Relaxed structures: BaAg5Zn2

Films of BaAg5Zn2 were cut with (010) or (100) faces. Each has the bulk's composition, and bare surfaces. Indices refer to the conventional cell of the ordered crystal (Immm). The in-plane lattice was held at the bulk's, and all atoms relaxed.

BaAg5Zn2 (Immm), relaxed in PBEsol:
{"group": "Immm", "cell": {"a": 4.187, "b": 7.586, "c": 10.181}, "sites": [["Ag", "2d", 0, 0.5, 0], ["Ag", "8l", 0, 0.1851, 0.3511], ["Ba", "2a", 0, 0, 0], ["Zn", "4j", 0, 0.5, 0.25]]}

The (010) surface of BaAg5Zn2 (Immm), 11.4 Å film, relaxed in r2SCAN:
24
Lattice="4.3011 0 0 0 10.3227 0 0 0 23.4269" pbc="T T F"
Ag 2.151 1.488 6.653
Ag 2.151 8.835 6.653
Ba 2.151 5.161 7.818
Ag 0 0 7.854
Zn 0 2.56 7.886
Zn 0 7.763 7.886
Ag 2.151 1.521 9.38
Ag 2.151 8.802 9.38
Ag 0 3.652 10.273
Ag 0 6.671 10.273
Ba 0 0 11.713
Zn 2.151 2.631 11.713
Ag 2.151 5.161 11.713
Zn 2.151 7.691 11.713
Ag 0 3.652 13.154
Ag 0 6.671 13.154
Ag 2.151 1.521 14.047
Ag 2.151 8.802 14.047
Zn 0 2.56 15.54
Zn 0 7.763 15.54
Ag 0 0 15.573
Ba 2.151 5.161 15.609
Ag 2.151 1.488 16.774
Ag 2.151 8.835 16.774

The (010) surface of BaAg5Zn2 (Immm), 11.4 Å film, relaxed in PBEsol:
24
Lattice="4.1862 0 0 0 10.1813 0 0 0 23.4269" pbc="T T F"
Ag 2.093 1.447 6.659
Ag 2.093 8.735 6.659
Ba 2.093 5.091 7.845
Ag 0 0 7.939
Zn 0 2.544 7.884
Zn 0 7.638 7.884
Ag 2.093 1.523 9.379
Ag 2.093 8.658 9.379
Ag 0 3.6 10.272
Ag 0 6.582 10.272
Ba 0 0 11.713
Zn 2.093 2.584 11.713
Ag 2.093 5.091 11.713
Zn 2.093 7.597 11.713
Ag 0 3.6 13.155
Ag 0 6.582 13.155
Ag 2.093 1.523 14.048
Ag 2.093 8.658 14.048
Ag 0 0 15.488
Zn 0 2.544 15.543
Zn 0 7.638 15.543
Ba 2.093 5.091 15.581
Ag 2.093 1.447 16.768
Ag 2.093 8.735 16.768

The (100) surface of BaAg5Zn2 (Immm), 10.4 Å film, relaxed in r2SCAN:
40
Lattice="10.3227 0 0 0 7.6102 0 0 0 21.3362" pbc="T T F"
Ba 5.161 3.805 6.186
Zn 2.592 0 6.308
Zn 7.731 0 6.308
Ag 5.161 0 6.633
Ag 1.46 2.364 6.569
Ag 8.862 2.364 6.569
Ag 1.46 5.246 6.569
Ag 8.862 5.246 6.569
Ba 0 0 8.484
Ag 3.632 1.436 8.537
Ag 6.691 1.436 8.537
Zn 2.595 3.805 8.509
Zn 7.728 3.805 8.509
Ag 3.632 6.174 8.537
Ag 6.691 6.174 8.537
Ag 0 3.805 8.642
Zn 2.603 0 10.668
Ag 5.161 0 10.668
Zn 7.72 0 10.668
Ag 1.568 2.39 10.668
Ag 8.755 2.39 10.668
Ba 5.161 3.805 10.668
Ag 1.568 5.22 10.668
Ag 8.755 5.22 10.668
Ag 0 3.805 12.694
Ag 3.632 1.436 12.799
Ag 6.691 1.436 12.799
Zn 2.595 3.805 12.827
Zn 7.728 3.805 12.827
Ag 3.632 6.174 12.799
Ag 6.691 6.174 12.799
Ba 0 0 12.852
Ag 5.161 0 14.703
Ag 1.46 2.364 14.767
Ag 8.862 2.364 14.767
Ag 1.46 5.246 14.767
Ag 8.862 5.246 14.767
Zn 2.592 0 15.028
Zn 7.731 0 15.028
Ba 5.161 3.805 15.15

The (100) surface of BaAg5Zn2 (Immm), 10.4 Å film, relaxed in PBEsol:
40
Lattice="10.1813 0 0 0 7.5869 0 0 0 21.3362" pbc="T T F"
Ba 5.091 3.793 6.281
Zn 2.529 0 6.397
Zn 7.652 0 6.397
Ag 5.091 0 6.678
Ag 1.432 2.355 6.675
Ag 8.75 2.355 6.675
Ag 1.432 5.232 6.675
Ag 8.75 5.232 6.675
Ba 0 0 8.551
Ag 3.588 1.429 8.567
Ag 6.593 1.429 8.567
Zn 2.582 3.793 8.57
Zn 7.599 3.793 8.57
Ag 3.588 6.158 8.567
Ag 6.593 6.158 8.567
Ag 0 3.793 8.706
Zn 2.56 0 10.668
Ag 5.091 0 10.668
Zn 7.621 0 10.668
Ag 1.559 2.379 10.668
Ag 8.622 2.379 10.668
Ba 5.091 3.793 10.668
Ag 1.559 5.208 10.668
Ag 8.622 5.208 10.668
Ag 0 3.793 12.63
Ba 0 0 12.785
Ag 3.588 1.429 12.77
Ag 6.593 1.429 12.77
Zn 2.582 3.793 12.766
Zn 7.599 3.793 12.766
Ag 3.588 6.158 12.77
Ag 6.593 6.158 12.77
Ag 5.091 0 14.658
Ag 1.432 2.355 14.661
Ag 8.75 2.355 14.661
Ag 1.432 5.232 14.661
Ag 8.75 5.232 14.661
Zn 2.529 0 14.939
Zn 7.652 0 14.939
Ba 5.091 3.793 15.055
